Crystal record: Ca2HfSnO6 (I4/m)

Ca2HfSnO6 was built from Sr2HfSnO6 (I4/m; itself made from SrSnO3 by substitution) by replacing Sr by Ca.

Method
The geometry is from PBE (VASP, 520 eV cutoff) under symmetry constraints. Single-point runs followed with the hybrid HSE06@PBE (GPAW) and r2SCAN (VASP). Values from the machine-learned potential MACE-MPA-0 follow a separate relaxation.

Computing times, on virtual CPUs of a shared server
Method | k-points | One run
PBE (VASP) | 6×6×6 | not given
r2SCAN (VASP) | 6×6×6 | not given
HSE06@PBE (GPAW) | 3×3×3 | 2.3 min on 4 CPUs
MACE-MPA-0 | n/a | under 1 s on 1 CPU
One run is the wall time to compute the 10-atom cell from scratch, at fixed geometry with those k-points, plus any analysis of its bands, orbitals and charges, which differs between methods.

A machine-learned potential finds that this structure, once disturbed, distorts and gains at least 35 meV per atom.

Properties
Property | Method and value
Band gap (eV) | PBE gives 3.95, HSE06@PBE gives 5.64, r2SCAN gives 4.67
Formation energy (eV/atom) | PBE gives −2.782, MACE-MPA-0 gives −2.933
Volume per atom (Å³) | PBE gives 13.08, MACE-MPA-0 gives 13.10
Harmonic-mean electron mass (m_e) | PBE gives 0.396

In PBE the gap is nearly direct; the valence edge is mainly O p.

Stability
At 0 K, MACE-MPA-0 finds it unstable, with imaginary vibration at the zone centre (down to 161i cm⁻¹).

Structure
The crystal is tetragonal (I4/m). Its primitive cell in extended XYZ format, in Å:
10
Lattice="2.828 2.828 -4.0898 -2.828 -2.828 -4.0898 -2.828 2.828 4.0898" pbc="T T T"
O -1.011 1.819 0
O 1.009 1.817 -4.09
O -3.837 1.011 0
O -1.817 1.009 -4.09
O 0 0 -6.134
O 0 0 -2.045
Ca -2.828 0 -2.045
Ca 0 2.828 -2.045
Sn 0 0 0
Hf 0 0 -4.09

Ca has 8 O at 2.49 to 2.83 Å; Hf has 6 O at 2.04 to 2.08 Å; Sn has 6 O at 2.05 to 2.08 Å.